Cubic ScCuNiSn from first principles

ScCuNiSn was built from ScPtNiSn (F-43m) by replacing Pt by Cu.

How was it computed?
Structure relaxed by r2SCAN in our DFT code. Relaxed separately: the hybrid HSE06 (our DFT code).

Computing times, on virtual CPUs of a shared AMD EPYC server
Method | k-points | One run
r2SCAN (our DFT code) | 10×10×10 | 25 s on 1 CPU
MS2 (GPAW) | 10×10×10 | not given
HSE06 (our DFT code) | 8×8×8 | 26 s on 4 CPUs
RPA@r2SCAN (VASP) | n/a | not given
One run is the wall time to compute the 4-atom cell from scratch, at fixed geometry with those k-points, plus any analysis of its bands, orbitals and charges, which differs between methods. The RPA's time for a cell covers about twenty starts of its program, on the primitive cell and several k-meshes, which count as one run.

The properties listed below are for a state with no moment on Ni. The plasma energy is the unscreened one, from the bands' slopes on the Fermi surface, which was sampled on a fine grid of its own, and not on the k-mesh. It is not the plasmon's energy, which is shifted by transitions between bands. Among metals that have been measured, Drude fits to optical data mostly come within 10% of such values for simple and noble metals. They are up to about 40% lower for transition metals and their compounds, and lower still for strongly correlated ones. The resistivity is only the part that phonons cause in a perfect, ordered crystal, by the Boltzmann equation with harmonic phonons and no thermal expansion. ABINIT's is scaled to our DFT code's PBEsol plasma energy. In tests, half of 74 compounds measured 1.1 to 2 times r2SCAN's value, or 1.2 to 2.1 times PBEsol's, in part from their defects. A quarter measured more, carbides often several times as much, and a few about a third less than was computed. HSE06 tends to make a metal's bands too wide and its moments too large, so a GGA is often nearer to measurement.

Where are the atoms?
The crystal is cubic (F-43m). Its primitive cell in POSCAR format:
ScCuNiSn
1.0
0 3.1407 3.1407
3.1407 0 3.1407
3.1407 3.1407 0
Sc Ni Sn Cu
1 1 1 1
Direct
0 0 0
0.75 0.75 0.75
0.5 0.5 0.5
0.25 0.25 0.25

What does the calculation predict?
Property | r2SCAN | HSE06
Formation energy (eV/atom) | −0.462 | −0.547
Volume per atom (Å³) | 15.49 | 15.61
Resistivity from phonons at 300 K (mean over directions), in μΩ cm | 26.6 | n/a
Drude plasma energy (mean over directions), in eV | 3.81 | n/a

It has no band gap in r2SCAN, and the states at the Fermi level are mainly Sc d and Ni d. It has none in HSE06 either.

What is known of its stability?
At 0 K, r2SCAN finds no imaginary vibration in a supercell of 256 atoms. The RPA's numerical error is about 5 meV per atom in a crystal with a clear gap and 15 in one without, or at times three times that, so it doesn't resolve smaller differences. Its formation energies count from magnetic elements whose own energies can be 0.1 to 0.2 eV per atom off. In RPA@r2SCAN (VASP), at the r2SCAN geometry, this crystal's formation energy from the elements is −0.504 eV/atom.